Computed properties of AuZnIn2 (P63/mmc)

This crystal was modelled from IrZnIn2 (P63/mmc) by replacing Ir by Au.

Method
The geometry is from r2SCAN (our DFT code, 500 eV cutoff) under symmetry constraints. Values from PBEsol (our DFT code), the machine-learned potential PET-OMAD-S and the hybrid HSEsol (our DFT code) follow a separate relaxation.

Computing times, on virtual CPUs of a shared AMD EPYC server
Method | k-points | One run
r2SCAN (our DFT code) | 10×10×5 | 44 s on 1 CPU
r2SCAN (GPAW) | 10×10×5 | not given
PBEsol (our DFT code) | 10×10×5 | 37 s on 1 CPU
OFR2 (VASP) | 10×10×5 | not given
r2SCAN+SOC (our DFT code) | 10×10×5 | 49 s on 2 CPUs
HSE06 (our DFT code) | 8×8×4 | 32 s on 8 CPUs
HSEsol (our DFT code) | 8×8×4 | 31 s on 8 CPUs
PET-OMAD-S | n/a | under 1 s on 1 CPU
One run is the wall time to compute the 8-atom cell from scratch, at fixed geometry with those k-points, plus any analysis of its bands, orbitals and charges, which differs between methods.

A machine-learned potential finds that this structure, once disturbed, distorts and gains at least 38 meV per atom. Relaxed with r2SCAN (GPAW) in place of r2SCAN (our DFT code), this cell has proportions that differ by 2%, so its geometry is uncertain. HSEsol tends to make a metal's bands too wide and its moments too large, so a GGA is often nearer to measurement. HSEsol is HSE06's screened hybrid on PBEsol in place of PBE. The density of states is a broadened average over interpolated bands, and can be 20% or more from the value at the Fermi level itself.

Structure
The crystal is hexagonal (P63/mmc). Its primitive cell in POSCAR format:
AuZnIn2
1.0
4.4159 0 0
-2.208 3.8243 0
0 0 10.5892
Zn In Au
2 4 2
Direct
0 0 0.25
0 0 0.75
0.3333 0.6667 0.5895
0.6667 0.3333 0.4105
0.6667 0.3333 0.0895
0.3333 0.6667 0.9105
0.3333 0.6667 0.25
0.6667 0.3333 0.75

Stability
At 0 K, PBEsol finds it unstable, with imaginary vibration at the zone centre (down to 43i cm⁻¹).

Properties
Formation energy (eV/atom): r2SCAN gives −0.066, PBEsol gives −0.043, PET-OMAD-S gives −0.040
Volume per atom (Å³): r2SCAN gives 22.35, PBEsol gives 21.40, PET-OMAD-S gives 21.64, HSEsol gives 21.29
Density of states at E_F (states/eV per atom): r2SCAN gives 0.33, PBEsol gives 0.36, HSEsol gives 0.30
Highest phonon at Γ (cm⁻¹): PBEsol gives 178, PET-OMAD-S gives 183

It has no band gap in r2SCAN. It has none in HSE06 or HSEsol either.